Tetragonal Na2VF6 from first principles

The starting structure is that of Li2VF6 (P42/mnm), with Li replaced by Na.

Method
VASP relaxed the atoms and the lattice in PBE+U, with PBE PAW potentials (F, Na_pv, V_pv), a 520 eV cutoff, Gaussian smearing of 0.05 eV, U = 3.25 eV on V d and 5×5×2 k-points along the computed cell's own vectors. r2SCAN was run once at that geometry, with no U, from the same starting spins. The spins are collinear and spin–orbit coupling is left out, so no moment has an orbital part. An atom's moment is the part within a sphere round it, so the atoms' moments needn't add up to the cell's. In a test, such moments on V to Ni lay typically 0.2 to 0.4 μB from measured ordered moments. In a test, a search of spin orders like the one below ended with antiparallel spins for three in four known antiferromagnets, and with parallel ones for seven in eight ferromagnets.

Computing times, on virtual CPUs of a shared server
Method | k-points | Work | Runs | Total CPU time
PBE+U (VASP) | 5×5×2 | 1 cell of 18 atoms, relaxed | 4 | 34 min
r2SCAN (VASP) | 5×5×2 | 1 cell of 18 atoms, fixed geometry | 1 | 30 min
A total includes any relaxation, mostly from another method's geometry, and further runs for band edges, spin states, other properties or references, whose cells and meshes can differ.

The PBE+U formation energy is against the pure elements, each relaxed by the same method but with no U on V. It includes the fitted corrections of Wang et al. (2021) that the Materials Project uses: −0.462 eV for each F and −1.700 eV for each V. In a test on known compounds, such values lay typically 0.05 eV per atom from measured enthalpies, and over 0.18 in one case of ten. It doesn't show whether the crystal is stable against other compounds.

Results
Property | Method and value
Net spin moment of the 18-atom cell | PBE+U gives 2.00 μB, r2SCAN gives 2.00 μB
Formation energy | PBE+U gives −3.129 eV/atom
Volume | PBE+U gives 14.22 Å³ per atom

In PBE+U the state given has parallel spins, and a gap at the computed k-points. Its spins started with sizes of 3 μB on V. The crystal was first relaxed from a start with parallel spins, and one other pattern of signs was then tried at that geometry. The first state is the one given. The other had antiparallel spins that cancel, and lay within 1 meV per atom of V of it, above or below. So small a difference leaves the true order open. The relaxation kept the symmetry of the atoms and their starting spins. Any distortions of under 0.02 Å were then averaged out.

Structure
The crystal is tetragonal (P42/mnm). Its 18-atom cell in JSON:
{"lattice_angstrom": [[5.0437, 0.0, 0.0], [0.0, 5.0437, 0.0], [0.0, 0.0, 10.0591]], "species": ["F", "F", "F", "F", "F", "F", "F", "F", "F", "F", "F", "F", "Na", "Na", "Na", "Na", "V", "V"], "fractional": [[0.1822, 0.8178, 0.1383], [0.1822, 0.8178, 0.8617], [0.2402, 0.7598, 0.5], [0.2598, 0.2598, 0.0], [0.3178, 0.3178, 0.3617], [0.3178, 0.3178, 0.6383], [0.6822, 0.6822, 0.3617], [0.6822, 0.6822, 0.6383], [0.7402, 0.7402, 0.0], [0.7598, 0.2402, 0.5], [0.8178, 0.1822, 0.8617], [0.8178, 0.1822, 0.1383], [0.0, 0.0, 0.3336], [0.0, 0.0, 0.6664], [0.5, 0.5, 0.1664], [0.5, 0.5, 0.8336], [0.0, 0.0, 0.0], [0.5, 0.5, 0.5]]}

Spin moments in μB, in the same order of atoms:
PBE+U: 0.01 0.01 −0.02 −0.02 0.01 0.01 0.01 0.01 −0.02 −0.02 0.01 0.01 0.00 0.00 0.00 0.00 0.99 0.99
r2SCAN: 0.01 0.01 −0.03 −0.03 0.01 0.01 0.01 0.01 −0.03 −0.03 0.01 0.01 0.00 0.00 0.00 0.00 0.97 0.97